Relaxed structures: Si4C3Ge

Hydrostatic pressure was applied to Si4C3Ge. The atoms and the lattice relaxed at each pressure.

Si4C3Ge (Pmm2), relaxed in LDA (GPAW):
{"group": "Pmm2", "cell": {"a": 3.088, "b": 6.74, "c": 4.647}, "sites": [["C", "1c", 0.5, 0, 0.5077], ["C", "2g", 0, 0.2214, 0.0078], ["Ge", "1d", 0.5, 0.5, 0.5182], ["Si", "1a", 0, 0, 0.2705], ["Si", "1b", 0, 0.5, 0.137], ["Si", "2h", 0.5, 0.2088, 0.7755]]}

Si4C3Ge (Pmm2), relaxed in LAK (VASP):
{"group": "Pmm2", "cell": {"a": 3.138, "b": 6.781, "c": 4.696}, "sites": [["C", "1c", 0.5, 0, 0.5077], ["C", "2g", 0, 0.2212, 0.0055], ["Ge", "1d", 0.5, 0.5, 0.5158], ["Si", "1a", 0, 0, 0.2707], ["Si", "1b", 0, 0.5, 0.1428], ["Si", "2h", 0.5, 0.2097, 0.776]]}

Si4C3Ge (Pmm2), relaxed in HSE06 (our DFT code):
{"group": "Pmm2", "cell": {"a": 3.171, "b": 6.681, "c": 4.649}, "sites": [["C", "1c", 0.5, 0, 0.5059], ["C", "2g", 0, 0.2242, 0.0039], ["Ge", "1d", 0.5, 0.5, 0.5106], ["Si", "1a", 0, 0, 0.2703], ["Si", "1b", 0, 0.5, 0.1555], ["Si", "2h", 0.5, 0.2115, 0.775]]}

Si4C3Ge (Pmm2), at 3 GPa, relaxed in r2SCAN (our DFT code):
{"group": "Pmm2", "cell": {"a": 3.098, "b": 6.72, "c": 4.649}, "sites": [["C", "1c", 0.5, 0, 0.5073], ["C", "2g", 0, 0.222, 0.0068], ["Ge", "1d", 0.5, 0.5, 0.5168], ["Si", "1a", 0, 0, 0.2702], ["Si", "1b", 0, 0.5, 0.1422], ["Si", "2h", 0.5, 0.2101, 0.775]]}

Si4C3Ge (Pmm2), at 3 GPa, relaxed in PBEsol (our DFT code):
{"group": "Pmm2", "cell": {"a": 3.081, "b": 6.736, "c": 4.639}, "sites": [["C", "1c", 0.5, 0, 0.5077], ["C", "2g", 0, 0.2213, 0.0086], ["Ge", "1d", 0.5, 0.5, 0.5182], ["Si", "1a", 0, 0, 0.2707], ["Si", "1b", 0, 0.5, 0.1352], ["Si", "2h", 0.5, 0.2089, 0.7755]]}

Si4C3Ge (Pmm2), at 3 GPa, relaxed in LDA (GPAW):
{"group": "Pmm2", "cell": {"a": 3.069, "b": 6.706, "c": 4.622}, "sites": [["C", "1c", 0.5, 0, 0.5077], ["C", "2g", 0, 0.2214, 0.0084], ["Ge", "1d", 0.5, 0.5, 0.5181], ["Si", "1a", 0, 0, 0.2706], ["Si", "1b", 0, 0.5, 0.1357], ["Si", "2h", 0.5, 0.2088, 0.7755]]}

Si4C3Ge (Pmm2), at 3 GPa, relaxed in LAK (VASP):
{"group": "Pmm2", "cell": {"a": 3.111, "b": 6.753, "c": 4.669}, "sites": [["C", "1c", 0.5, 0, 0.5078], ["C", "2g", 0, 0.2208, 0.0064], ["Ge", "1d", 0.5, 0.5, 0.5165], ["Si", "1a", 0, 0, 0.271], ["Si", "1b", 0, 0.5, 0.1395], ["Si", "2h", 0.5, 0.2095, 0.7762]]}

Si4C3Ge (Pmm2), at 3 GPa, relaxed in HSE06 (our DFT code):
{"group": "Pmm2", "cell": {"a": 3.151, "b": 6.649, "c": 4.624}, "sites": [["C", "1c", 0.5, 0, 0.5057], ["C", "2g", 0, 0.2241, 0.0043], ["Ge", "1d", 0.5, 0.5, 0.5108], ["Si", "1a", 0, 0, 0.2705], ["Si", "1b", 0, 0.5, 0.1542], ["Si", "2h", 0.5, 0.2115, 0.7751]]}

Si4C3Ge (Pmm2), at 6 GPa, relaxed in r2SCAN (our DFT code):
{"group": "Pmm2", "cell": {"a": 3.079, "b": 6.689, "c": 4.625}, "sites": [["C", "1c", 0.5, 0, 0.5074], ["C", "2g", 0, 0.222, 0.0074], ["Ge", "1d", 0.5, 0.5, 0.5168], ["Si", "1a", 0, 0, 0.2704], ["Si", "1b", 0, 0.5, 0.1406], ["Si", "2h", 0.5, 0.21, 0.775]]}

Si4C3Ge (Pmm2), at 6 GPa, relaxed in PBEsol (our DFT code):
{"group": "Pmm2", "cell": {"a": 3.062, "b": 6.704, "c": 4.614}, "sites": [["C", "1c", 0.5, 0, 0.5078], ["C", "2g", 0, 0.2214, 0.0093], ["Ge", "1d", 0.5, 0.5, 0.5181], ["Si", "1a", 0, 0, 0.2708], ["Si", "1b", 0, 0.5, 0.1339], ["Si", "2h", 0.5, 0.209, 0.7755]]}

Si4C3Ge (Pmm2), at 6 GPa, relaxed in LDA (GPAW):
{"group": "Pmm2", "cell": {"a": 3.051, "b": 6.677, "c": 4.597}, "sites": [["C", "1c", 0.5, 0, 0.5077], ["C", "2g", 0, 0.2215, 0.0091], ["Ge", "1d", 0.5, 0.5, 0.5179], ["Si", "1a", 0, 0, 0.2707], ["Si", "1b", 0, 0.5, 0.1344], ["Si", "2h", 0.5, 0.2088, 0.7755]]}

Si4C3Ge (Pmm2), at 6 GPa, relaxed in LAK (VASP):
{"group": "Pmm2", "cell": {"a": 3.089, "b": 6.722, "c": 4.644}, "sites": [["C", "1c", 0.5, 0, 0.5079], ["C", "2g", 0, 0.2207, 0.0071], ["Ge", "1d", 0.5, 0.5, 0.5167], ["Si", "1a", 0, 0, 0.2711], ["Si", "1b", 0, 0.5, 0.1374], ["Si", "2h", 0.5, 0.2093, 0.7763]]}

Si4C3Ge (Pmm2), at 12 GPa, relaxed in r2SCAN (our DFT code):
{"group": "Pmm2", "cell": {"a": 3.044, "b": 6.635, "c": 4.58}, "sites": [["C", "1c", 0.5, 0, 0.5075], ["C", "2g", 0, 0.2219, 0.0085], ["Ge", "1d", 0.5, 0.5, 0.5168], ["Si", "1a", 0, 0, 0.2706], ["Si", "1b", 0, 0.5, 0.1378], ["Si", "2h", 0.5, 0.21, 0.7751]]}

Si4C3Ge (Pmm2), at 12 GPa, relaxed in PBEsol (our DFT code):
{"group": "Pmm2", "cell": {"a": 3.028, "b": 6.649, "c": 4.567}, "sites": [["C", "1c", 0.5, 0, 0.5079], ["C", "2g", 0, 0.2215, 0.0105], ["Ge", "1d", 0.5, 0.5, 0.5178], ["Si", "1a", 0, 0, 0.271], ["Si", "1b", 0, 0.5, 0.1314], ["Si", "2h", 0.5, 0.209, 0.7755]]}

Si4C3Ge (Pmm2), at 12 GPa, relaxed in LDA (GPAW):
{"group": "Pmm2", "cell": {"a": 3.018, "b": 6.623, "c": 4.552}, "sites": [["C", "1c", 0.5, 0, 0.5079], ["C", "2g", 0, 0.2216, 0.0103], ["Ge", "1d", 0.5, 0.5, 0.5177], ["Si", "1a", 0, 0, 0.2709], ["Si", "1b", 0, 0.5, 0.1319], ["Si", "2h", 0.5, 0.2089, 0.7755]]}

Si4C3Ge (Pmm2), at 12 GPa, relaxed in LAK (VASP):
{"group": "Pmm2", "cell": {"a": 3.052, "b": 6.667, "c": 4.596}, "sites": [["C", "1c", 0.5, 0, 0.5081], ["C", "2g", 0, 0.2205, 0.0085], ["Ge", "1d", 0.5, 0.5, 0.5167], ["Si", "1a", 0, 0, 0.2715], ["Si", "1b", 0, 0.5, 0.1338], ["Si", "2h", 0.5, 0.2092, 0.7765]]}

Si4C3Ge (Pmm2), at 12 GPa, relaxed in HSE06 (our DFT code):
{"group": "Pmm2", "cell": {"a": 3.014, "b": 6.655, "c": 4.582}, "sites": [["C", "1c", 0.5, 0, 0.5089], ["C", "2g", 0, 0.221, 0.0104], ["Ge", "1d", 0.5, 0.5, 0.5188], ["Si", "1a", 0, 0, 0.2712], ["Si", "1b", 0, 0.5, 0.1289], ["Si", "2h", 0.5, 0.2087, 0.7756]]}
